Relaxed structures: BaSr2Fe2O6

Films of BaSr2Fe2O6 with (101) faces were cut to different thicknesses. Each has the bulk's composition, and bare surfaces. Indices refer to the conventional cell of the ordered crystal (I4/mmm). The in-plane lattice was held at the bulk's, and all atoms relaxed.

BaSr2Fe2O6 (I4/mmm), spin-polarized, not the ground state, relaxed in PBEsol:
{"group": "I4/mmm", "cell": {"a": 3.841, "c": 20.619}, "sites": [["Ba", "2a", 0, 0, 0], ["Fe", "4e", 0, 0, 0.3944], ["O", "4e", 0, 0, 0.302], ["O", "8g", 0, 0.5, 0.0928], ["Sr", "4e", 0, 0, 0.1828]]}

The (101) surface of BaSr2Fe2O6 (I4/mmm), 3.8 Å film, spin-polarized, not the ground state, relaxed in r2SCAN:
11
Lattice="3.9158 0 0 -1.9579 10.5434 0 0 0 16.0764" pbc="T T F"
O 0 1.503 6.399
Fe 1.958 1.864 6.68
O 1.958 3.654 7.179
Sr 1.958 6.054 7.501
O 0 7.967 7.626
Ba 1.958 9.836 8.038
O 1.958 1.161 8.451
Sr 0 3.074 8.575
O 0 5.474 8.898
Fe 0 7.264 9.396
O 1.958 7.625 9.677

The (101) surface of BaSr2Fe2O6 (I4/mmm), 3.8 Å film, spin-polarized, not the ground state, relaxed in PBEsol:
11
Lattice="3.8412 0 0 -1.9206 10.487 0 0 0 16.0764" pbc="T T F"
O 0 1.47 6.411
Fe 1.921 1.841 6.692
O 1.921 3.632 7.179
Sr 1.921 6.027 7.495
O 0 7.917 7.6
Ba 1.921 9.783 8.038
O 1.921 1.162 8.476
Sr 0 3.052 8.581
O 0 5.447 8.897
Fe 0 7.238 9.384
O 1.921 7.609 9.665

The (101) surface of BaSr2Fe2O6 (I4/mmm), 7.6 Å film, spin-polarized, not the ground state, relaxed in r2SCAN:
22
Lattice="3.9158 0 0 -1.9579 10.5434 0 0 0 19.8541" pbc="T T F"
O 0 1.677 6.265
Fe 1.958 2.037 6.575
O 1.958 3.752 7.236
Sr 1.958 6.134 7.557
O 0 7.835 7.619
Ba 1.958 9.872 7.777
O 1.958 1.057 8.24
Sr 0 3.038 8.704
O 0 5.516 9.255
Fe 0 7.393 9.523
O 1.958 7.769 9.66
O 0 0.652 10.194
Fe 1.958 1.027 10.331
O 1.958 2.904 10.599
Sr 1.958 5.382 11.15
O 0 7.363 11.614
Ba 1.958 9.092 12.077
O 1.958 0.586 12.235
Sr 0 2.286 12.297
O 0 4.668 12.618
Fe 0 6.383 13.279
O 1.958 6.743 13.589

The (101) surface of BaSr2Fe2O6 (I4/mmm), 7.6 Å film, spin-polarized, not the ground state, relaxed in PBEsol:
22
Lattice="3.8412 0 0 -1.9206 10.487 0 0 0 19.8541" pbc="T T F"
O 0 1.578 6.388
Fe 1.921 1.974 6.649
O 1.921 3.699 7.25
Sr 1.921 6.051 7.656
O 0 7.837 7.73
Ba 1.921 9.814 7.869
O 1.921 1.068 8.392
Sr 0 3.016 8.757
O 0 5.475 9.23
Fe 0 7.453 9.552
O 1.921 7.678 9.633
O 0 0.698 10.221
Fe 1.921 0.922 10.303
O 1.921 2.9 10.624
Sr 1.921 5.359 11.098
O 0 7.308 11.462
Ba 1.921 9.048 11.986
O 1.921 0.538 12.124
Sr 0 2.324 12.198
O 0 4.677 12.604
Fe 0 6.401 13.206
O 1.921 6.797 13.466

The (101) surface of BaSr2Fe2O6 (I4/mmm), 11.3 Å film, spin-polarized, not the ground state, relaxed in r2SCAN:
33
Lattice="3.9158 0 0 -1.9579 10.5434 0 0 0 23.6317" pbc="T T F"
O 0 1.637 6.264
Fe 1.958 2.017 6.571
O 1.958 3.727 7.219
Sr 1.958 6.105 7.512
O 0 7.817 7.579
Ba 1.958 9.866 7.758
O 1.958 1.056 8.254
Sr 0 3.046 8.723
O 0 5.473 9.226
Fe 0 7.362 9.468
O 1.958 7.662 9.542
O 0 0.761 10.166
Fe 1.958 1.087 10.285
O 1.958 2.945 10.658
Sr 1.958 5.433 11.156
O 0 7.269 11.488
Ba 1.958 9.128 11.816
O 1.958 0.443 12.144
Sr 0 2.28 12.476
O 0 4.767 12.974
Fe 0 6.625 13.346
O 1.958 6.951 13.466
O 0 0.051 14.089
Fe 1.958 0.351 14.164
O 1.958 2.24 14.406
Sr 1.958 4.666 14.909
O 0 6.657 15.378
Ba 1.958 8.39 15.874
Sr 0 1.608 16.12
O 0 10.439 16.053
O 0 3.985 16.413
Fe 0 5.696 17.06
O 1.958 6.075 17.368

The (101) surface of BaSr2Fe2O6 (I4/mmm), 11.3 Å film, spin-polarized, not the ground state, relaxed in PBEsol:
33
Lattice="3.8412 0 0 -1.9206 10.487 0 0 0 23.6317" pbc="T T F"
O 0 1.541 6.401
Fe 1.921 1.942 6.674
O 1.921 3.658 7.276
Sr 1.921 6.005 7.669
O 0 7.828 7.742
Ba 1.921 9.794 7.876
O 1.921 1.036 8.4
Sr 0 3.007 8.807
O 0 5.41 9.257
Fe 0 7.402 9.551
O 1.921 7.546 9.596
O 0 0.774 10.245
Fe 1.921 1.019 10.32
O 1.921 2.901 10.702
Sr 1.921 5.381 11.151
O 0 7.24 11.462
Ba 1.921 9.079 11.816
O 1.921 0.432 12.17
Sr 0 2.29 12.481
O 0 4.771 12.929
Fe 0 6.652 13.312
O 1.921 6.897 13.387
O 0 0.126 14.036
Fe 1.921 0.27 14.081
O 1.921 2.261 14.375
Sr 1.921 4.664 14.824
O 0 6.635 15.232
Ba 1.921 8.364 15.756
O 0 10.33 15.89
Sr 0 1.666 15.963
O 0 4.013 16.356
Fe 0 5.729 16.958
O 1.921 6.13 17.231
